Relaxed structures: CaSnO3

In CaSnO3, one Sn atom in 8 was replaced by Pb or Bi. All runs used one cell of 40 atoms, in which the atoms and the lattice relaxed.

CaSnO3 (Pnma), relaxed in r2SCAN+rVV10:
{"group": "Pnma", "cell": {"a": 5.671, "b": 7.871, "c": 5.496}, "sites": [["Ca", "4c", 0.0539, 0.25, 0.4857], ["O", "4c", 0.0387, 0.75, 0.1042], ["O", "8d", 0.2008, 0.5544, 0.6972], ["Sn", "4a", 0, 0, 0]]}

Pb substituting for Sn in CaSnO3 (Pnma), 1 in 8, relaxed in HSE06:
{"group": "P-1", "cell": {"a": 7.937, "b": 7.943, "c": 9.658, "alpha": 113.54, "beta": 113.4, "gamma": 91.76}, "sites": [["Ca", "2i", 0.1442, 0.5884, 0.7465], ["Ca", "2i", 0.1611, 0.1085, 0.7496], ["Ca", "2i", 0.3451, 0.3999, 0.2542], ["Ca", "2i", 0.3575, 0.9066, 0.2506], ["O", "2i", 0.025, 0.7162, 0.9413], ["O", "2i", 0.0265, 0.2307, 0.5564], ["O", "2i", 0.0953, 0.0493, 0.2572], ["O", "2i", 0.1751, 0.4716, 0.448], ["O", "2i", 0.1954, 0.6582, 0.2509], ["O", "2i", 0.2231, 0.4217, 0.949], ["O", "2i", 0.2894, 0.0839, 0.0624], ["O", "2i", 0.3009, 0.8439, 0.75], ["O", "2i", 0.3269, 0.0294, 0.5574], ["O", "2i", 0.4064, 0.4436, 0.7502], ["O", "2i", 0.4756, 0.7744, 0.0528], ["O", "2i", 0.4762, 0.2743, 0.4488], ["Pb", "1a", 0, 0, 0], ["Sn", "1c", 0, 0.5, 0], ["Sn", "1d", 0.5, 0, 0], ["Sn", "1e", 0.5, 0.5, 0], ["Sn", "2i", 0.2495, 0.7504, 0.5006], ["Sn", "2i", 0.2508, 0.2496, 0.5013]]}

Pb substituting for Sn in CaSnO3 (Pnma), 1 in 8, relaxed in PBEsol:
{"group": "P-1", "cell": {"a": 7.945, "b": 7.953, "c": 9.66, "alpha": 113.48, "beta": 113.35, "gamma": 91.95}, "sites": [["Ca", "2i", 0.145, 0.5862, 0.746], ["Ca", "2i", 0.1634, 0.1081, 0.7496], ["Ca", "2i", 0.3432, 0.4011, 0.2546], ["Ca", "2i", 0.3569, 0.9086, 0.2505], ["O", "2i", 0.0252, 0.7139, 0.9376], ["O", "2i", 0.0278, 0.2305, 0.5595], ["O", "2i", 0.0948, 0.0436, 0.2579], ["O", "2i", 0.1716, 0.47, 0.4455], ["O", "2i", 0.2001, 0.6593, 0.251], ["O", "2i", 0.2216, 0.4181, 0.9465], ["O", "2i", 0.2927, 0.0877, 0.0671], ["O", "2i", 0.2958, 0.8433, 0.7501], ["O", "2i", 0.3303, 0.0312, 0.5605], ["O", "2i", 0.4073, 0.4482, 0.7502], ["O", "2i", 0.4751, 0.7754, 0.0556], ["O", "2i", 0.4753, 0.2757, 0.4465], ["Pb", "1a", 0, 0, 0], ["Sn", "1c", 0, 0.5, 0], ["Sn", "1d", 0.5, 0, 0], ["Sn", "1e", 0.5, 0.5, 0], ["Sn", "2i", 0.2494, 0.7505, 0.5006], ["Sn", "2i", 0.2509, 0.2495, 0.5013]]}

Pb substituting for Sn in CaSnO3 (Pnma), 1 in 8, relaxed in r2SCAN:
{"group": "P-1", "cell": {"a": 7.949, "b": 7.955, "c": 9.667, "alpha": 113.51, "beta": 113.39, "gamma": 91.85}, "sites": [["Ca", "2i", 0.1447, 0.5874, 0.7462], ["Ca", "2i", 0.1622, 0.1083, 0.7497], ["Ca", "2i", 0.3443, 0.4006, 0.2544], ["Ca", "2i", 0.357, 0.9074, 0.2505], ["O", "2i", 0.0256, 0.7152, 0.9402], ["O", "2i", 0.0267, 0.2304, 0.557], ["O", "2i", 0.0951, 0.0477, 0.2579], ["O", "2i", 0.1742, 0.4713, 0.4477], ["O", "2i", 0.1961, 0.6588, 0.251], ["O", "2i", 0.2229, 0.4206, 0.9487], ["O", "2i", 0.291, 0.0856, 0.064], ["O", "2i", 0.2998, 0.8437, 0.7501], ["O", "2i", 0.328, 0.0299, 0.5581], ["O", "2i", 0.4069, 0.4443, 0.7502], ["O", "2i", 0.475, 0.7744, 0.0532], ["O", "2i", 0.4762, 0.2749, 0.4485], ["Pb", "1a", 0, 0, 0], ["Sn", "1c", 0, 0.5, 0], ["Sn", "1d", 0.5, 0, 0], ["Sn", "1e", 0.5, 0.5, 0], ["Sn", "2i", 0.2494, 0.7505, 0.5006], ["Sn", "2i", 0.2509, 0.2496, 0.5014]]}

Pb substituting for Sn in CaSnO3 (Pnma), 1 in 8, relaxed in r2SCAN+rVV10:
{"group": "P-1", "cell": {"a": 7.928, "b": 7.934, "c": 9.636, "alpha": 113.49, "beta": 113.38, "gamma": 91.91}, "sites": [["Ca", "2i", 0.145, 0.587, 0.7463], ["Ca", "2i", 0.1626, 0.108, 0.7497], ["Ca", "2i", 0.3437, 0.4008, 0.2543], ["Ca", "2i", 0.3567, 0.9078, 0.2504], ["O", "2i", 0.0261, 0.7153, 0.94], ["O", "2i", 0.0266, 0.2297, 0.5571], ["O", "2i", 0.0947, 0.0472, 0.2578], ["O", "2i", 0.1734, 0.471, 0.4474], ["O", "2i", 0.1964, 0.659, 0.251], ["O", "2i", 0.2226, 0.42, 0.9485], ["O", "2i", 0.2912, 0.0863, 0.0642], ["O", "2i", 0.2994, 0.8434, 0.7501], ["O", "2i", 0.3287, 0.03, 0.5583], ["O", "2i", 0.4072, 0.4447, 0.7502], ["O", "2i", 0.4745, 0.7744, 0.0534], ["O", "2i", 0.4761, 0.2753, 0.4481], ["Pb", "1a", 0, 0, 0], ["Sn", "1c", 0, 0.5, 0], ["Sn", "1d", 0.5, 0, 0], ["Sn", "1e", 0.5, 0.5, 0], ["Sn", "2i", 0.2495, 0.7505, 0.5006], ["Sn", "2i", 0.2509, 0.2495, 0.5014]]}

Bi substituting for Sn in CaSnO3 (Pnma), 1 in 8, spin-polarized, relaxed in HSE06:
{"group": "P-1", "cell": {"a": 7.959, "b": 7.969, "c": 9.683, "alpha": 113.59, "beta": 113.28, "gamma": 91.82}, "sites": [["Bi", "1a", 0, 0, 0], ["Ca", "2i", 0.1442, 0.5867, 0.7446], ["Ca", "2i", 0.1627, 0.1099, 0.749], ["Ca", "2i", 0.3473, 0.4034, 0.2565], ["Ca", "2i", 0.3594, 0.9059, 0.2519], ["O", "2i", 0.0262, 0.7116, 0.9394], ["O", "2i", 0.0271, 0.233, 0.5581], ["O", "2i", 0.0967, 0.0478, 0.2612], ["O", "2i", 0.1762, 0.4716, 0.4487], ["O", "2i", 0.1958, 0.6592, 0.2517], ["O", "2i", 0.2246, 0.4201, 0.9511], ["O", "2i", 0.2953, 0.0869, 0.0669], ["O", "2i", 0.2982, 0.8445, 0.7498], ["O", "2i", 0.3268, 0.0297, 0.5591], ["O", "2i", 0.4057, 0.4428, 0.7502], ["O", "2i", 0.4744, 0.7738, 0.0525], ["O", "2i", 0.4769, 0.2747, 0.45], ["Sn", "1c", 0, 0.5, 0], ["Sn", "1d", 0.5, 0, 0], ["Sn", "1e", 0.5, 0.5, 0], ["Sn", "2i", 0.2491, 0.7505, 0.5008], ["Sn", "2i", 0.2513, 0.2495, 0.5022]]}

Bi substituting for Sn in CaSnO3 (Pnma), 1 in 8, spin-polarized, relaxed in PBEsol:
{"group": "P-1", "cell": {"a": 7.965, "b": 7.976, "c": 9.683, "alpha": 113.53, "beta": 113.23, "gamma": 91.99}, "sites": [["Bi", "1a", 0, 0, 0], ["Ca", "2i", 0.1449, 0.5848, 0.7444], ["Ca", "2i", 0.1646, 0.1094, 0.7488], ["Ca", "2i", 0.3453, 0.4043, 0.2567], ["Ca", "2i", 0.3589, 0.9081, 0.2521], ["O", "2i", 0.0258, 0.71, 0.936], ["O", "2i", 0.0283, 0.2327, 0.561], ["O", "2i", 0.096, 0.0427, 0.2613], ["O", "2i", 0.1724, 0.4699, 0.4459], ["O", "2i", 0.2004, 0.6602, 0.2517], ["O", "2i", 0.2232, 0.4167, 0.9487], ["O", "2i", 0.2934, 0.8439, 0.75], ["O", "2i", 0.2979, 0.0896, 0.0712], ["O", "2i", 0.3299, 0.0313, 0.5618], ["O", "2i", 0.4065, 0.4474, 0.7501], ["O", "2i", 0.4742, 0.7749, 0.0554], ["O", "2i", 0.4759, 0.276, 0.4475], ["Sn", "1c", 0, 0.5, 0], ["Sn", "1d", 0.5, 0, 0], ["Sn", "1e", 0.5, 0.5, 0], ["Sn", "2i", 0.2491, 0.7504, 0.5008], ["Sn", "2i", 0.2512, 0.2496, 0.5021]]}

Bi substituting for Sn in CaSnO3 (Pnma), 1 in 8, spin-polarized, relaxed in r2SCAN:
{"group": "P-1", "cell": {"a": 7.97, "b": 7.98, "c": 9.691, "alpha": 113.55, "beta": 113.27, "gamma": 91.91}, "sites": [["Bi", "1a", 0, 0, 0], ["Ca", "2i", 0.1447, 0.5858, 0.7445], ["Ca", "2i", 0.1636, 0.1096, 0.749], ["Ca", "2i", 0.3464, 0.404, 0.2566], ["Ca", "2i", 0.3589, 0.9068, 0.2519], ["O", "2i", 0.0266, 0.7107, 0.9384], ["O", "2i", 0.0273, 0.2325, 0.5586], ["O", "2i", 0.0965, 0.0463, 0.2618], ["O", "2i", 0.1751, 0.4711, 0.4483], ["O", "2i", 0.1965, 0.6597, 0.2517], ["O", "2i", 0.2243, 0.4191, 0.9508], ["O", "2i", 0.2969, 0.0883, 0.0686], ["O", "2i", 0.2971, 0.8442, 0.7499], ["O", "2i", 0.3278, 0.0301, 0.5597], ["O", "2i", 0.4061, 0.4434, 0.7502], ["O", "2i", 0.4739, 0.7738, 0.0529], ["O", "2i", 0.4768, 0.2753, 0.4496], ["Sn", "1c", 0, 0.5, 0], ["Sn", "1d", 0.5, 0, 0], ["Sn", "1e", 0.5, 0.5, 0], ["Sn", "2i", 0.2491, 0.7505, 0.5009], ["Sn", "2i", 0.2514, 0.2495, 0.5023]]}

Bi substituting for Sn in CaSnO3 (Pnma), 1 in 8, spin-polarized, relaxed in r2SCAN+rVV10:
{"group": "P-1", "cell": {"a": 7.949, "b": 7.959, "c": 9.66, "alpha": 113.53, "beta": 113.26, "gamma": 91.98}, "sites": [["Bi", "1a", 0, 0, 0], ["Ca", "2i", 0.145, 0.5854, 0.7446], ["Ca", "2i", 0.1641, 0.1094, 0.749], ["Ca", "2i", 0.3458, 0.4042, 0.2566], ["Ca", "2i", 0.3585, 0.9072, 0.2518], ["O", "2i", 0.027, 0.7109, 0.9381], ["O", "2i", 0.0272, 0.2318, 0.5586], ["O", "2i", 0.0961, 0.0456, 0.2616], ["O", "2i", 0.1744, 0.4709, 0.4479], ["O", "2i", 0.1968, 0.6599, 0.2517], ["O", "2i", 0.224, 0.4185, 0.9506], ["O", "2i", 0.2966, 0.844, 0.75], ["O", "2i", 0.297, 0.0891, 0.0688], ["O", "2i", 0.3286, 0.0302, 0.5598], ["O", "2i", 0.4065, 0.4438, 0.7502], ["O", "2i", 0.4733, 0.7738, 0.053], ["O", "2i", 0.4767, 0.2757, 0.4491], ["Sn", "1c", 0, 0.5, 0], ["Sn", "1d", 0.5, 0, 0], ["Sn", "1e", 0.5, 0.5, 0], ["Sn", "2i", 0.2491, 0.7505, 0.5009], ["Sn", "2i", 0.2513, 0.2495, 0.5022]]}
